Relaxed structures: Sn2GeSi

In Sn2GeSi, every Ge atom was replaced by C or Pb. Each began in the structure of Sn2GeSi, and the atoms and the lattice relaxed within its symmetry.

Sn2PbSi (R3m), relaxed in PBEsol:
{"group": "R3m", "cell": {"a": 4.5, "c": 22.106}, "sites": [["Pb", "3a", 0, 0, 0.7445], ["Si", "3a", 0, 0, 0.3734], ["Sn", "3a", 0, 0, 0.2561], ["Sn", "3a", 0, 0, 0.876]]}

Sn2PbSi (R3m), held on the lattice of Sn2GeSi, relaxed in PBEsol:
{"group": "R3m", "cell": {"a": 4.249, "c": 21.338}, "sites": [["Pb", "3a", 0, 0, 0.2553], ["Si", "3a", 0, 0, 0.6261], ["Sn", "3a", 0, 0, 0.1258], ["Sn", "3a", 0, 0, 0.7428]]}
